Relaxed structures: MgZnO2

Biaxial strain was applied to MgZnO2 in the (001) plane. Positive strain is tensile. The atoms and the rest of the lattice relaxed, so that the only stress is the imposed one.

MgZnO2 (P4/mmm), -3% biaxial strain in the (001) plane, relaxed in PBEsol (VASP):
{"group": "P4/mmm", "cell": {"a": 2.914, "c": 4.36}, "sites": [["Mg", "1a", 0, 0, 0], ["O", "1b", 0, 0, 0.5], ["O", "1c", 0.5, 0.5, 0], ["Zn", "1d", 0.5, 0.5, 0.5]]}

MgZnO2 (P4/mmm), -1.5% biaxial strain in the (001) plane, relaxed in PBEsol (VASP):
{"group": "P4/mmm", "cell": {"a": 2.959, "c": 4.296}, "sites": [["Mg", "1a", 0, 0, 0], ["O", "1b", 0, 0, 0.5], ["O", "1c", 0.5, 0.5, 0], ["Zn", "1d", 0.5, 0.5, 0.5]]}

MgZnO2 (P4/mmm), +3% biaxial strain in the (001) plane, relaxed in PBEsol (VASP):
{"group": "P4/mmm", "cell": {"a": 3.094, "c": 4.138}, "sites": [["Mg", "1a", 0, 0, 0], ["O", "1b", 0, 0, 0.5], ["O", "1c", 0.5, 0.5, 0], ["Zn", "1d", 0.5, 0.5, 0.5]]}

MgZnO2 (P4/mmm), +3% biaxial strain in the (001) plane, other dimensions held, relaxed in PBEsol (VASP):
{"group": "P4/mmm", "cell": {"a": 3.094, "c": 4.238}, "sites": [["Mg", "1a", 0, 0, 0], ["O", "1b", 0, 0, 0.5], ["O", "1c", 0.5, 0.5, 0], ["Zn", "1d", 0.5, 0.5, 0.5]]}
